Computed properties of ScAgZr2O6 (I-42m)

ScAgZr2O6 was built from ScAgTi2O6 (I-42m; itself made from CaTiO3 by substitution) by replacing Ti by Zr.

We optimised the atoms and lattice with plane-wave PBEsol in VASP, keeping the symmetry. For comparison we relaxed it with the machine-learned potential PET-OMat-S.

Computing times, on virtual CPUs of a shared server
Method | k-points | One run
PBEsol (VASP) | 8×8×8 | 3.6 min on 2 CPUs
PET-OMat-S | n/a | under 1 s on 1 CPU
One run is the wall time to compute the 10-atom cell from scratch, at fixed geometry with those k-points, plus any analysis of its bands, orbitals and charges, which differs between methods.

A machine-learned potential finds that this structure, once disturbed, distorts and gains at least 146 meV per atom.

The crystal is tetragonal (I-42m). Its primitive cell in extended XYZ format, in Å:
10
Lattice="-2.7352 2.7352 4.1514 2.7352 -2.7352 4.1514 2.7352 2.7352 -4.1514" pbc="T T T"
O 1.833 1.833 2.465
O 0.902 -0.902 1.686
O -0.902 0.902 1.686
O 0.902 0.902 6.616
O 0 2.735 0
O 2.735 0 0
Sc 0 0 0
Zr 2.735 0 2.076
Zr 0 2.735 2.076
Ag 0 0 4.151

Sc has 4 O at 2.11 Å.

Method | Band gap (eV) | Formation energy (eV/atom) | Volume per atom (Å³) | Harmonic-mean electron mass (m_e)
PBEsol | 1.81 | −2.813 | 12.42 | 0.420
PET-OMat-S | n/a | n/a | 12.85 | n/a

In PBEsol the gap is indirect; the valence edge is mainly Ag d and O p; the conduction edge is mainly Ag s.

At 0 K, PET-OMat-S finds it unstable, with imaginary vibration at the zone centre (down to 227i cm⁻¹).